Crystal record: Pd5AuIn6 (P2/m)

The starting structure is a calculated one from the Alexandria database (agm006105662).

Structure relaxed by PBEsol in our DFT code. Also run on that structure: the hybrid HSE06 (our DFT code) and the hybrid HSEsol (our DFT code).

Computing times, on virtual CPUs of a shared AMD EPYC server
Method | k-points | One run
PBEsol (our DFT code) | 7×5×5 | 85 s on 1 CPU
r2SCAN (VASP) | 7×5×5 | not given
HSE06 (our DFT code) | 7×5×5 | 2.4 min on 8 CPUs
HSEsol (our DFT code) | 7×5×5 | 54 s on 8 CPUs
One run is the wall time to compute the 12-atom cell from scratch, at fixed geometry with those k-points, plus any analysis of its bands, orbitals and charges, which differs between methods.

PBEsol: This metal's shear constants change too much with the k-mesh or smearing to give. HSE06 tends to make a metal's bands too wide and its moments too large, so a GGA is often nearer to measurement. HSEsol tends to make a metal's bands too wide and its moments too large, so a GGA is often nearer to measurement. HSEsol is HSE06's screened hybrid on PBEsol in place of PBE. The density of states is a broadened average over interpolated bands, and can be 20% or more from the value at the Fermi level itself.

The crystal is monoclinic, P2/m (No. 10), with a = 4.627 Å, b = 6.514 Å, c = 7.296 Å, β = 107.1°. Its sites are Pd 1a (0, 0, 0), 2m (0.664, 0, 0.322), 2n (0.324, 1/2, 0.663); In 2j (1/2, 0.248, 0), 4o (0.174, 0.245, 0.340); Au 1b (0, 1/2, 0).

Property | Method and value
Formation energy (eV/atom) | PBEsol gives −0.455
Volume per atom (Å³) | PBEsol gives 17.52
Bulk modulus (GPa) | PBEsol gives 126
Density of states within 0.4 eV of E_F (states/eV per atom) | PBEsol gives 0.31, HSE06 gives 0.24, HSEsol gives 0.24
Highest phonon at Γ (cm⁻¹) | PBEsol gives 163

It has no band gap in PBEsol. It has none in HSE06 or HSEsol either.

At 0 K, PBEsol finds no imaginary vibration at the zone centre. The machine-learned potential PET-OMAD-S relaxes the crystal into a higher symmetry, or very nearly so.